Cubic Zn2HfZrO6 from first principles

This crystal was modelled from Sr2HfSnO6 (Fm-3m) by replacing Sn by Zr, then replacing Sr by Zn.

Structure relaxed by r2SCAN in our DFT code. Relaxed separately: the machine-learned potential SevenNet-l3i5 and PBE (our DFT code).

Computing times, on virtual CPUs of a shared Intel Xeon (Granite Rapids) server
Method | k-points | One run
r2SCAN (our DFT code) | 6×6×6 | 20 s on 1 CPU
r2SCAN (VASP) | 6×6×6 | not given
PBE (our DFT code) | 6×6×6 | 12 s on 1 CPU
r2SCAN (our DFT code, second run) | 6×6×6 | 18 s on 1 CPU
HSE06 (our DFT code) | 4×4×4 | 88 s on 2 CPUs
SevenNet-l3i5 | n/a | under 1 s on 1 CPU
One run is the wall time to compute the 10-atom cell from scratch, at fixed geometry with those k-points, plus any analysis of its bands, orbitals and charges, which differs between methods.

A machine-learned potential finds that this structure, once disturbed, distorts and gains at least 617 meV per atom.

Formation energy (eV/atom): r2SCAN gives −2.103, SevenNet-l3i5 gives −1.940, PBE gives −1.907
Volume per atom (Å³): r2SCAN gives 13.43, SevenNet-l3i5 gives 13.86, PBE gives 13.81
Highest TO phonon at Γ (cm⁻¹): SevenNet-l3i5 gives 912, PBE gives 886

It has no band gap in r2SCAN.

At 0 K, PBE finds it unstable, with imaginary vibration at the zone centre (down to 322i cm⁻¹).

{"space_group": "Fm-3m (No. 225)", "abc_angstrom": [8.13, 8.13, 8.13], "angles": [90, 90, 90], "sites": [["O", "24e", 0, 0, 0.2491], ["Zn", "8c", 0.25, 0.25, 0.25], ["Zr", "4b", 0, 0, 0.5], ["Hf", "4a", 0, 0, 0]]}

Hf has 6 O at 2.03 Å; Zr has 6 O at 2.04 Å.